Crystal record: Sc2SnS4 (R-3m)

Sc2SnS4 was built from Sc2GeSe4 (R-3m; itself made from GeSb2Te4 by substitution) by replacing Se by S, then replacing Ge by Sn.

Method
The geometry is from r2SCAN+D3(BJ) (our DFT code, 500 eV cutoff) under symmetry constraints. Single-point runs followed with the hybrid M08-SO (VASP). Values from the hybrid HSE06+D3(BJ) (our DFT code) and rVV10 (our DFT code) follow a separate relaxation.

Computing times, on virtual CPUs of a shared AMD EPYC server
Method | k-points | One run
r2SCAN+D3(BJ) (our DFT code) | 8×8×8 | 60 s on 1 CPU
rVV10 (our DFT code) | 8×8×8 | 42 s on 1 CPU
SCAN (VASP) | 8×8×8 | not given
M08-SO (VASP) | 4×4×4 | not given
HSE06+D3(BJ) (our DFT code) | 4×4×4 | 56 s on 1 CPU
One run is the wall time to compute the 7-atom cell from scratch, at fixed geometry with those k-points, plus any analysis of its bands, orbitals and charges, which differs between methods. Semilocal runs correct the energies, forces and stresses of HSE06+D3(BJ) (our DFT code) for a coarse k-mesh, and a single run's time leaves them out.

The formation energy's elemental references include the S8 molecule. HSE06+D3(BJ) (our DFT code): In tests on layered crystals, this functional made a layer's own lattice about 1% too small, and put the layers about 3% too close. M08-SO is a global hybrid meta-GGA of the Minnesota family, with many parameters that were fitted to molecules. M08-SO typically makes a semiconductor's gap 1.7 eV too wide. The HSE06+D3(BJ) k-mesh is coarse, which can put its gap about 0.1 eV off. A review of the runs doubts the band gap from M08-SO (VASP), as the k-points may have missed a band edge, or a crossing of bands.

Structure
data_Sc2SnS4
_symmetry_space_group_name_H-M 'R-3m'
_symmetry_Int_Tables_number 166
_cell_length_a 3.693
_cell_length_b 3.693
_cell_length_c 43.523
_cell_angle_alpha 90
_cell_angle_beta 90
_cell_angle_gamma 120
loop_
_atom_site_label
_atom_site_fract_x
_atom_site_fract_y
_atom_site_fract_z
Sc1 0 0 0.1303
Sn1 0 0 0
S1 0 0 0.4367
S2 0 0 0.3

Sc has 3 S at 2.43 Å; Sn has 6 S at 2.58 Å.

Properties
Method | Band gap (eV) | Formation energy (eV/atom) | Volume per atom (Å³) | Highest TO phonon at Γ (cm⁻¹)
r2SCAN+D3(BJ) | 0.00 | −1.111 | 24.48 | 351
HSE06+D3(BJ) | 0.00 | −1.120 | 23.21 | n/a
rVV10 | 0.00 | −0.987 | 25.06 | 324
M08-SO | 1.92 | n/a | n/a | n/a

It has no band gap in r2SCAN+D3(BJ). It has none in HSE06+D3(BJ) either. The machine-learned potential SevenNet-0+D3(BJ) has no result, as it relaxes the parent to another structure.

Stability
At 0 K, r2SCAN+D3(BJ) finds a vibration that is very soft or unstable.